Relaxed structures: LaAlSeS

Biaxial strain was applied to LaAlSeS in the (001) plane. Positive strain is tensile. Indices refer to the conventional cell of the ordered crystal (Pm). The atoms and the rest of the lattice relaxed, so that the only stress is the imposed one.

LaAlSeS (Pm), relaxed in LDA (GPAW):
{"group": "Pm", "cell": {"a": 4.109, "b": 4.084, "c": 5.645, "beta": 109.56}, "sites": [["Al", "1b", 0.6177, 0.5, 0.5802], ["La", "1a", 0.0117, 0, 0.9986], ["S", "1a", 0.2975, 0, 0.578], ["Se", "1b", 0.5752, 0.5, 0.1414]]}

LaAlSeS (Pm), relaxed in rSCAN (GPAW):
{"group": "Pm", "cell": {"a": 4.257, "b": 4.098, "c": 5.786, "beta": 109.31}, "sites": [["Al", "1b", 0.6108, 0.5, 0.5768], ["La", "1a", 0.0089, 0, 0.994], ["S", "1a", 0.3076, 0, 0.5791], ["Se", "1b", 0.5748, 0.5, 0.1485]]}

LaAlSeS (Pm), relaxed in HISS (our DFT code):
{"group": "Pm", "cell": {"a": 4.248, "b": 4.074, "c": 5.779, "beta": 109.18}, "sites": [["Al", "1b", 0.6114, 0.5, 0.5765], ["La", "1a", 0.0077, 0, 0.9925], ["S", "1a", 0.308, 0, 0.5793], ["Se", "1b", 0.5749, 0.5, 0.1499]]}

LaAlSeS (Pm), -1.6% biaxial strain in the (001) plane, relaxed in HSE06 (our DFT code):
{"group": "Pm", "cell": {"a": 4.163, "b": 4.034, "c": 5.834, "beta": 108.78}, "sites": [["Al", "1b", 0.6168, 0.5, 0.5771], ["La", "1a", 0.0064, 0, 0.9905], ["S", "1a", 0.3008, 0, 0.5792], ["Se", "1b", 0.5781, 0.5, 0.1515]]}

LaAlSeS (Pm), -1.6% biaxial strain in the (001) plane, relaxed in PBEsol (our DFT code):
{"group": "Pm", "cell": {"a": 4.077, "b": 4.046, "c": 5.752, "beta": 109.15}, "sites": [["Al", "1b", 0.621, 0.5, 0.5792], ["La", "1a", 0.0096, 0, 0.9954], ["S", "1a", 0.2927, 0, 0.5777], ["Se", "1b", 0.5788, 0.5, 0.146]]}

LaAlSeS (Pm), -1.6% biaxial strain in the (001) plane, relaxed in r2SCAN (our DFT code):
{"group": "Pm", "cell": {"a": 4.198, "b": 4.034, "c": 5.859, "beta": 108.91}, "sites": [["Al", "1b", 0.6137, 0.5, 0.5755], ["La", "1a", 0.0068, 0, 0.9909], ["S", "1a", 0.3027, 0, 0.5792], ["Se", "1b", 0.5789, 0.5, 0.1526]]}

LaAlSeS (Pm), -1.6% biaxial strain in the (001) plane, relaxed in rSCAN (GPAW):
{"group": "Pm", "cell": {"a": 4.187, "b": 4.029, "c": 5.851, "beta": 108.87}, "sites": [["Al", "1b", 0.6139, 0.5, 0.5757], ["La", "1a", 0.0069, 0, 0.9909], ["S", "1a", 0.3024, 0, 0.5792], ["Se", "1b", 0.5789, 0.5, 0.1525]]}

LaAlSeS (Pm), -1.6% biaxial strain in the (001) plane, relaxed in HISS (our DFT code):
{"group": "Pm", "cell": {"a": 4.18, "b": 4.009, "c": 5.841, "beta": 108.76}, "sites": [["Al", "1b", 0.6142, 0.5, 0.5755], ["La", "1a", 0.0059, 0, 0.9895], ["S", "1a", 0.3031, 0, 0.5794], ["Se", "1b", 0.5789, 0.5, 0.1539]]}

LaAlSeS (Pm), -1.6% biaxial strain in the (001) plane, relaxed in LDA (CP2K):
{"group": "Pm", "cell": {"a": 4.064, "b": 4.006, "c": 5.745, "beta": 109.13}, "sites": [["Al", "1b", 0.6211, 0.5, 0.5783], ["La", "1a", 0.0086, 0, 0.9941], ["S", "1a", 0.2922, 0, 0.5768], ["Se", "1b", 0.5802, 0.5, 0.149]]}

LaAlSeS (Pm), -0.8% biaxial strain in the (001) plane, relaxed in HSE06 (our DFT code):
{"group": "Pm", "cell": {"a": 4.197, "b": 4.066, "c": 5.801, "beta": 108.99}, "sites": [["Al", "1b", 0.6152, 0.5, 0.5776], ["La", "1a", 0.0075, 0, 0.9921], ["S", "1a", 0.3033, 0, 0.5791], ["Se", "1b", 0.5762, 0.5, 0.1494]]}

LaAlSeS (Pm), -0.8% biaxial strain in the (001) plane, relaxed in PBEsol (our DFT code):
{"group": "Pm", "cell": {"a": 4.11, "b": 4.079, "c": 5.719, "beta": 109.3}, "sites": [["Al", "1b", 0.619, 0.5, 0.5797], ["La", "1a", 0.0106, 0, 0.9968], ["S", "1a", 0.2958, 0, 0.5781], ["Se", "1b", 0.5767, 0.5, 0.1437]]}

LaAlSeS (Pm), -0.8% biaxial strain in the (001) plane, relaxed in r2SCAN (our DFT code):
{"group": "Pm", "cell": {"a": 4.232, "b": 4.066, "c": 5.827, "beta": 109.13}, "sites": [["Al", "1b", 0.6121, 0.5, 0.5761], ["La", "1a", 0.0079, 0, 0.9925], ["S", "1a", 0.3051, 0, 0.5791], ["Se", "1b", 0.577, 0.5, 0.1506]]}

LaAlSeS (Pm), -0.8% biaxial strain in the (001) plane, relaxed in rSCAN (GPAW):
{"group": "Pm", "cell": {"a": 4.221, "b": 4.062, "c": 5.818, "beta": 109.08}, "sites": [["Al", "1b", 0.6123, 0.5, 0.5762], ["La", "1a", 0.0079, 0, 0.9925], ["S", "1a", 0.3048, 0, 0.579], ["Se", "1b", 0.577, 0.5, 0.1505]]}

LaAlSeS (Pm), -0.8% biaxial strain in the (001) plane, relaxed in HISS (our DFT code):
{"group": "Pm", "cell": {"a": 4.214, "b": 4.041, "c": 5.808, "beta": 108.98}, "sites": [["Al", "1b", 0.6127, 0.5, 0.576], ["La", "1a", 0.0069, 0, 0.9911], ["S", "1a", 0.3055, 0, 0.5793], ["Se", "1b", 0.577, 0.5, 0.1518]]}

LaAlSeS (Pm), -0.8% biaxial strain in the (001) plane, relaxed in LDA (CP2K):
{"group": "Pm", "cell": {"a": 4.097, "b": 4.038, "c": 5.712, "beta": 109.29}, "sites": [["Al", "1b", 0.6193, 0.5, 0.5789], ["La", "1a", 0.0096, 0, 0.9955], ["S", "1a", 0.2949, 0, 0.5771], ["Se", "1b", 0.5783, 0.5, 0.1468]]}

LaAlSeS (Pm), +0.8% biaxial strain in the (001) plane, relaxed in HSE06 (our DFT code):
{"group": "Pm", "cell": {"a": 4.265, "b": 4.132, "c": 5.744, "beta": 109.38}, "sites": [["Al", "1b", 0.6124, 0.5, 0.5786], ["La", "1a", 0.0092, 0, 0.9946], ["S", "1a", 0.3085, 0, 0.5793], ["Se", "1b", 0.572, 0.5, 0.1457]]}

LaAlSeS (Pm), +0.8% biaxial strain in the (001) plane, relaxed in PBEsol (our DFT code):
{"group": "Pm", "cell": {"a": 4.177, "b": 4.145, "c": 5.662, "beta": 109.59}, "sites": [["Al", "1b", 0.6153, 0.5, 0.5807], ["La", "1a", 0.0123, 0, 0.999], ["S", "1a", 0.3021, 0, 0.579], ["Se", "1b", 0.5724, 0.5, 0.1396]]}

LaAlSeS (Pm), +0.8% biaxial strain in the (001) plane, relaxed in r2SCAN (our DFT code):
{"group": "Pm", "cell": {"a": 4.3, "b": 4.132, "c": 5.772, "beta": 109.55}, "sites": [["Al", "1b", 0.6094, 0.5, 0.577], ["La", "1a", 0.0096, 0, 0.995], ["S", "1a", 0.3101, 0, 0.5792], ["Se", "1b", 0.573, 0.5, 0.147]]}

LaAlSeS (Pm), +0.8% biaxial strain in the (001) plane, relaxed in rSCAN (GPAW):
{"group": "Pm", "cell": {"a": 4.289, "b": 4.128, "c": 5.761, "beta": 109.5}, "sites": [["Al", "1b", 0.6096, 0.5, 0.5772], ["La", "1a", 0.0097, 0, 0.9951], ["S", "1a", 0.31, 0, 0.5791], ["Se", "1b", 0.5729, 0.5, 0.1469]]}

LaAlSeS (Pm), +0.8% biaxial strain in the (001) plane, relaxed in HISS (our DFT code):
{"group": "Pm", "cell": {"a": 4.282, "b": 4.106, "c": 5.752, "beta": 109.39}, "sites": [["Al", "1b", 0.6103, 0.5, 0.577], ["La", "1a", 0.0085, 0, 0.9937], ["S", "1a", 0.3105, 0, 0.5794], ["Se", "1b", 0.5728, 0.5, 0.1482]]}

LaAlSeS (Pm), +0.8% biaxial strain in the (001) plane, relaxed in LDA (CP2K):
{"group": "Pm", "cell": {"a": 4.163, "b": 4.104, "c": 5.654, "beta": 109.59}, "sites": [["Al", "1b", 0.6158, 0.5, 0.58], ["La", "1a", 0.0113, 0, 0.9976], ["S", "1a", 0.3008, 0, 0.578], ["Se", "1b", 0.5742, 0.5, 0.1427]]}

LaAlSeS (Pm), +1.6% biaxial strain in the (001) plane, relaxed in HSE06 (our DFT code):
{"group": "Pm", "cell": {"a": 4.298, "b": 4.165, "c": 5.72, "beta": 109.59}, "sites": [["Al", "1b", 0.6112, 0.5, 0.5791], ["La", "1a", 0.01, 0, 0.9956], ["S", "1a", 0.3111, 0, 0.5795], ["Se", "1b", 0.5698, 0.5, 0.1441]]}

LaAlSeS (Pm), +1.6% biaxial strain in the (001) plane, relaxed in PBEsol (our DFT code):
{"group": "Pm", "cell": {"a": 4.21, "b": 4.178, "c": 5.637, "beta": 109.74}, "sites": [["Al", "1b", 0.6135, 0.5, 0.5812], ["La", "1a", 0.0131, 0, 0.9998], ["S", "1a", 0.3053, 0, 0.5795], ["Se", "1b", 0.5702, 0.5, 0.1378]]}

LaAlSeS (Pm), +1.6% biaxial strain in the (001) plane, relaxed in r2SCAN (our DFT code):
{"group": "Pm", "cell": {"a": 4.334, "b": 4.165, "c": 5.748, "beta": 109.77}, "sites": [["Al", "1b", 0.6082, 0.5, 0.5774], ["La", "1a", 0.0103, 0, 0.996], ["S", "1a", 0.3127, 0, 0.5794], ["Se", "1b", 0.5708, 0.5, 0.1454]]}

LaAlSeS (Pm), +1.6% biaxial strain in the (001) plane, relaxed in LDA (GPAW):
{"group": "Pm", "cell": {"a": 4.175, "b": 4.148, "c": 5.593, "beta": 109.83}, "sites": [["Al", "1b", 0.6142, 0.5, 0.5812], ["La", "1a", 0.0132, 0, 0.0004], ["S", "1a", 0.304, 0, 0.5792], ["Se", "1b", 0.5707, 0.5, 0.1375]]}

LaAlSeS (Pm), +1.6% biaxial strain in the (001) plane, relaxed in rSCAN (GPAW):
{"group": "Pm", "cell": {"a": 4.323, "b": 4.161, "c": 5.737, "beta": 109.71}, "sites": [["Al", "1b", 0.6084, 0.5, 0.5777], ["La", "1a", 0.0104, 0, 0.9961], ["S", "1a", 0.3125, 0, 0.5793], ["Se", "1b", 0.5708, 0.5, 0.1452]]}

LaAlSeS (Pm), +1.6% biaxial strain in the (001) plane, relaxed in HISS (our DFT code):
{"group": "Pm", "cell": {"a": 4.316, "b": 4.139, "c": 5.728, "beta": 109.6}, "sites": [["Al", "1b", 0.6092, 0.5, 0.5774], ["La", "1a", 0.0092, 0, 0.9948], ["S", "1a", 0.3131, 0, 0.5795], ["Se", "1b", 0.5706, 0.5, 0.1466]]}

LaAlSeS (Pm), +1.6% biaxial strain in the (001) plane, other dimensions held, relaxed in HSE06 (our DFT code):
{"group": "Pm", "cell": {"a": 4.299, "b": 4.165, "c": 5.781, "beta": 109.39}, "sites": [["Al", "1b", 0.6123, 0.5, 0.5782], ["La", "1a", 0.0081, 0, 0.9938], ["S", "1a", 0.3122, 0, 0.5805], ["Se", "1b", 0.5695, 0.5, 0.1458]]}

LaAlSeS (Pm), +1.6% biaxial strain in the (001) plane, other dimensions held, relaxed in PBEsol (our DFT code):
{"group": "Pm", "cell": {"a": 4.21, "b": 4.178, "c": 5.699, "beta": 109.74}, "sites": [["Al", "1b", 0.6147, 0.5, 0.5802], ["La", "1a", 0.0117, 0, 0.9986], ["S", "1a", 0.3052, 0, 0.5798], ["Se", "1b", 0.5706, 0.5, 0.1397]]}

LaAlSeS (Pm), +1.6% biaxial strain in the (001) plane, other dimensions held, relaxed in r2SCAN (our DFT code):
{"group": "Pm", "cell": {"a": 4.334, "b": 4.165, "c": 5.807, "beta": 109.62}, "sites": [["Al", "1b", 0.6093, 0.5, 0.5766], ["La", "1a", 0.0086, 0, 0.9945], ["S", "1a", 0.3137, 0, 0.5801], ["Se", "1b", 0.5705, 0.5, 0.1471]]}

LaAlSeS (Pm), +1.6% biaxial strain in the (001) plane, other dimensions held, relaxed in rSCAN (GPAW):
{"group": "Pm", "cell": {"a": 4.323, "b": 4.161, "c": 5.797, "beta": 109.64}, "sites": [["Al", "1b", 0.6094, 0.5, 0.5767], ["La", "1a", 0.0088, 0, 0.9947], ["S", "1a", 0.3133, 0, 0.58], ["Se", "1b", 0.5706, 0.5, 0.1469]]}

LaAlSeS (Pm), +1.6% biaxial strain in the (001) plane, other dimensions held, relaxed in HISS (our DFT code):
{"group": "Pm", "cell": {"a": 4.316, "b": 4.139, "c": 5.788, "beta": 109.47}, "sites": [["Al", "1b", 0.6102, 0.5, 0.5765], ["La", "1a", 0.0074, 0, 0.9931], ["S", "1a", 0.3141, 0, 0.5804], ["Se", "1b", 0.5704, 0.5, 0.1483]]}

LaAlSeS (Pm), +1.6% biaxial strain in the (001) plane, other dimensions held, relaxed in LDA (CP2K):
{"group": "Pm", "cell": {"a": 4.196, "b": 4.136, "c": 5.69, "beta": 109.73}, "sites": [["Al", "1b", 0.6153, 0.5, 0.5795], ["La", "1a", 0.0106, 0, 0.9972], ["S", "1a", 0.3037, 0, 0.5788], ["Se", "1b", 0.5724, 0.5, 0.1427]]}
